Relaxed structures: K2ClBr

One point defect at a time was put into K2ClBr: Cl vacancy; Br vacancy; Cu interstitial. The perfect cell has 28 atoms. Its lattice was held, and the atoms relaxed.

A neutral Cl vacancy in K2ClBr (R-3m), 28-atom cell, spin-polarized, relaxed in PBEsol (VASP):
{"group": "R-3", "cell": {"a": 11.965, "c": 22.215}, "sites": [["Br", "3b", 0, 0, 0.5], ["Br", "18f", 0.0493, 0.238, 0.1662], ["Cl", "18f", 0.0461, 0.2368, 0.6668], ["K", "6c", 0, 0, 0.2537], ["K", "18f", 0.0464, 0.2373, 0.4126], ["K", "18f", 0.0493, 0.2428, 0.9199]]}

A neutral Br vacancy in K2ClBr (R-3m), 28-atom cell, spin-polarized, relaxed in PBEsol (VASP):
{"group": "R-3", "cell": {"a": 11.965, "c": 22.215}, "sites": [["Br", "18f", 0.0481, 0.2387, 0.6667], ["Cl", "3b", 0, 0, 0.5], ["Cl", "18f", 0.0473, 0.2382, 0.1667], ["K", "6c", 0, 0, 0.246], ["K", "18f", 0.0474, 0.2375, 0.9127], ["K", "18f", 0.0477, 0.2381, 0.4207]]}

A neutral Cu interstitial in K2ClBr (R-3m), 28-atom cell, relaxed in PBEsol (VASP):
{"group": "R3", "cell": {"a": 11.965, "c": 22.215}, "sites": [["Br", "3a", 0, 0, 0.4312], ["Br", "9b", 0.0549, 0.2354, 0.0928], ["Br", "9b", 0.1565, 0.7108, 0.4318], ["Cl", "3a", 0, 0, 0.9163], ["Cl", "9b", 0.0427, 0.2359, 0.5946], ["Cl", "9b", 0.1417, 0.7081, 0.9311], ["Cu", "3a", 0, 0, 0.8056], ["K", "3a", 0, 0, 0.1834], ["K", "3a", 0, 0, 0.6645], ["K", "9b", 0.0472, 0.2377, 0.3442], ["K", "9b", 0.057, 0.2665, 0.8523], ["K", "9b", 0.1371, 0.7097, 0.182], ["K", "9b", 0.1449, 0.7194, 0.6722]]}
